Relaxed structures: V4AuCuC2

In V4AuCuC2, one Cu atom in 4 was replaced by Ni, Zn or Pt. All runs used one cell of 32 atoms, in which the atoms and the lattice relaxed.

V4AuCuC2 (P-6m2), relaxed in r2SCAN+rVV10:
{"group": "P-6m2", "cell": {"a": 2.893, "c": 12.961}, "sites": [["Au", "1d", "1/3", "2/3", 0.5], ["C", "2i", "2/3", "1/3", 0.2425], ["Cu", "1a", 0, 0, 0], ["V", "2g", 0, 0, 0.3266], ["V", "2h", "1/3", "2/3", 0.1584]]}

V4AuCuC2 (P-6m2), relaxed in HSE06:
{"group": "P-6m2", "cell": {"a": 2.891, "c": 12.997}, "sites": [["Au", "1d", "1/3", "2/3", 0.5], ["C", "2i", "2/3", "1/3", 0.244], ["Cu", "1a", 0, 0, 0], ["V", "2g", 0, 0, 0.3257], ["V", "2h", "1/3", "2/3", 0.1627]]}

Ni substituting for Cu in V4AuCuC2 (P-6m2), 1 in 4, relaxed in r2SCAN:
{"group": "P-6m2", "cell": {"a": 5.791, "c": 12.979}, "sites": [["Au", "1b", 0, 0, 0.5], ["Au", "3k", 0.0001, 0.5001, 0.5], ["C", "2i", "2/3", "1/3", 0.2413], ["C", "6n", 0.1666, 0.3332, 0.242], ["Cu", "3j", 0.333, 0.1665, 0], ["Ni", "1c", "1/3", "2/3", 0], ["V", "2g", 0, 0, 0.1587], ["V", "2h", "1/3", "2/3", 0.3258], ["V", "6n", 0.0024, 0.5012, 0.157], ["V", "6n", 0.3341, 0.167, 0.3257]]}

Ni substituting for Cu in V4AuCuC2 (P-6m2), 1 in 4, relaxed in PBEsol:
{"group": "P-6m2", "cell": {"a": 5.754, "c": 12.907}, "sites": [["Au", "1b", 0, 0, 0.5], ["Au", "3k", 0.0001, 0.5, 0.5], ["C", "2i", "2/3", "1/3", 0.2413], ["C", "6n", 0.1666, 0.3332, 0.2421], ["Cu", "3j", 0.3334, 0.1667, 0], ["Ni", "1c", "1/3", "2/3", 0], ["V", "2g", 0, 0, 0.1587], ["V", "2h", "1/3", "2/3", 0.3261], ["V", "6n", 0.0024, 0.5012, 0.1572], ["V", "6n", 0.334, 0.167, 0.326]]}

Ni substituting for Cu in V4AuCuC2 (P-6m2), 1 in 4, relaxed in r2SCAN+rVV10:
{"group": "P-6m2", "cell": {"a": 5.775, "c": 12.935}, "sites": [["Au", "1b", 0, 0, 0.5], ["Au", "3k", 0.0001, 0.5001, 0.5], ["C", "2i", "2/3", "1/3", 0.2412], ["C", "6n", 0.1666, 0.3332, 0.2419], ["Cu", "3j", 0.3328, 0.1664, 0], ["Ni", "1c", "1/3", "2/3", 0], ["V", "2g", 0, 0, 0.1582], ["V", "2h", "1/3", "2/3", 0.3261], ["V", "6n", 0.0023, 0.5011, 0.1564], ["V", "6n", 0.334, 0.167, 0.3261]]}

Ni substituting for Cu in V4AuCuC2 (P-6m2), 1 in 4, relaxed in HSE06:
{"group": "P-6m2", "cell": {"a": 5.784, "c": 12.9}, "sites": [["Au", "1b", 0, 0, 0.5], ["Au", "3k", 0, 0.5, 0.5], ["C", "2i", "2/3", "1/3", 0.2416], ["C", "6n", 0.1666, 0.3332, 0.2424], ["Cu", "3j", 0.3327, 0.1663, 0], ["Ni", "1c", "1/3", "2/3", 0], ["V", "2g", 0, 0, 0.1617], ["V", "2h", "1/3", "2/3", 0.3245], ["V", "6n", 0.003, 0.5015, 0.1593], ["V", "6n", 0.334, 0.167, 0.3242]]}

Zn substituting for Cu in V4AuCuC2 (P-6m2), 1 in 4, relaxed in r2SCAN:
{"group": "P-6m2", "cell": {"a": 5.811, "c": 13.034}, "sites": [["Au", "1b", 0, 0, 0.5], ["Au", "3k", 0.5001, 0.0002, 0.5], ["C", "2i", "2/3", "1/3", 0.2439], ["C", "6n", 0.1667, 0.3334, 0.2431], ["Cu", "3j", 0.3388, 0.1694, 0], ["V", "2g", 0, 0, 0.1588], ["V", "2h", "1/3", "2/3", 0.3269], ["V", "6n", 0.3327, 0.1664, 0.3267], ["V", "6n", 0.5009, 0.0018, 0.1607], ["Zn", "1c", "1/3", "2/3", 0]]}

Zn substituting for Cu in V4AuCuC2 (P-6m2), 1 in 4, relaxed in PBEsol:
{"group": "P-6m2", "cell": {"a": 5.773, "c": 12.958}, "sites": [["Au", "1b", 0, 0, 0.5], ["Au", "3k", 0.5001, 0.0002, 0.5], ["C", "2i", "2/3", "1/3", 0.2439], ["C", "6n", 0.1667, 0.3335, 0.2432], ["Cu", "3j", 0.3372, 0.1686, 0], ["V", "2g", 0, 0, 0.1591], ["V", "2h", "1/3", "2/3", 0.3272], ["V", "6n", 0.3328, 0.1664, 0.327], ["V", "6n", 0.5009, 0.0018, 0.1607], ["Zn", "1c", "1/3", "2/3", 0]]}

Zn substituting for Cu in V4AuCuC2 (P-6m2), 1 in 4, relaxed in r2SCAN+rVV10:
{"group": "P-6m2", "cell": {"a": 5.794, "c": 12.993}, "sites": [["Au", "1b", 0, 0, 0.5], ["Au", "3k", 0.5001, 0.0002, 0.5], ["C", "2i", "2/3", "1/3", 0.2439], ["C", "6n", 0.1667, 0.3334, 0.243], ["Cu", "3j", 0.3382, 0.1691, 0], ["V", "2g", 0, 0, 0.1584], ["V", "2h", "1/3", "2/3", 0.3273], ["V", "6n", 0.3327, 0.1664, 0.3271], ["V", "6n", 0.5009, 0.0019, 0.1602], ["Zn", "1c", "1/3", "2/3", 0]]}

Zn substituting for Cu in V4AuCuC2 (P-6m2), 1 in 4, relaxed in HSE06:
{"group": "P-6m2", "cell": {"a": 5.792, "c": 13.012}, "sites": [["Au", "1b", 0, 0, 0.5], ["Au", "3k", 0.5, 0.0001, 0.5], ["C", "2i", "2/3", "1/3", 0.2446], ["C", "6n", 0.1667, 0.3334, 0.2441], ["Cu", "3j", 0.3414, 0.1707, 0], ["V", "2g", 0, 0, 0.162], ["V", "2h", "1/3", "2/3", 0.3261], ["V", "6n", 0.3331, 0.1666, 0.3259], ["V", "6n", 0.5008, 0.0015, 0.1637], ["Zn", "1c", "1/3", "2/3", 0]]}

Pt substituting for Cu in V4AuCuC2 (P-6m2), 1 in 4, relaxed in r2SCAN:
{"group": "P-6m2", "cell": {"a": 5.795, "c": 13.081}, "sites": [["Au", "1b", 0, 0, 0.5], ["Au", "3k", 0.0003, 0.5001, 0.5], ["C", "2i", "2/3", "1/3", 0.2449], ["C", "6n", 0.1663, 0.3327, 0.2436], ["Cu", "3j", 0.3387, 0.1693, 0], ["Pt", "1c", "1/3", "2/3", 0], ["V", "2g", 0, 0, 0.1605], ["V", "2h", "1/3", "2/3", 0.3268], ["V", "6n", 0.3326, 0.1663, 0.3271], ["V", "6n", 0.5, 0.0001, 0.1603]]}

Pt substituting for Cu in V4AuCuC2 (P-6m2), 1 in 4, relaxed in PBEsol:
{"group": "P-6m2", "cell": {"a": 5.756, "c": 13.012}, "sites": [["Au", "1b", 0, 0, 0.5], ["Au", "3k", 0.0002, 0.5001, 0.5], ["C", "2i", "2/3", "1/3", 0.2448], ["C", "6n", 0.1663, 0.3326, 0.2438], ["Cu", "3j", 0.3394, 0.1697, 0], ["Pt", "1c", "1/3", "2/3", 0], ["V", "2g", 0, 0, 0.1603], ["V", "2h", "1/3", "2/3", 0.3272], ["V", "6n", 0.0002, 0.5001, 0.1605], ["V", "6n", 0.3327, 0.1663, 0.3274]]}

Pt substituting for Cu in V4AuCuC2 (P-6m2), 1 in 4, relaxed in r2SCAN+rVV10:
{"group": "P-6m2", "cell": {"a": 5.778, "c": 13.042}, "sites": [["Au", "1b", 0, 0, 0.5], ["Au", "3k", 0.0003, 0.5001, 0.5], ["C", "2i", "2/3", "1/3", 0.2451], ["C", "6n", 0.1663, 0.3326, 0.2437], ["Cu", "3j", 0.3385, 0.1693, 0], ["Pt", "1c", "1/3", "2/3", 0], ["V", "2g", 0, 0, 0.16], ["V", "2h", "1/3", "2/3", 0.3272], ["V", "6n", 0.3325, 0.1663, 0.3276], ["V", "6n", 0.5002, 0.0003, 0.16]]}

Pt substituting for Cu in V4AuCuC2 (P-6m2), 1 in 4, relaxed in HSE06:
{"group": "P-6m2", "cell": {"a": 5.797, "c": 12.965}, "sites": [["Au", "1b", 0, 0, 0.5], ["Au", "3k", 0.0002, 0.5001, 0.5], ["C", "2i", "2/3", "1/3", 0.2449], ["C", "6n", 0.1663, 0.3327, 0.2439], ["Cu", "3j", 0.3362, 0.1681, 0], ["Pt", "1c", "1/3", "2/3", 0], ["V", "2g", 0, 0, 0.1638], ["V", "2h", "1/3", "2/3", 0.3251], ["V", "6n", 0.0012, 0.5006, 0.1622], ["V", "6n", 0.3326, 0.1663, 0.3253]]}
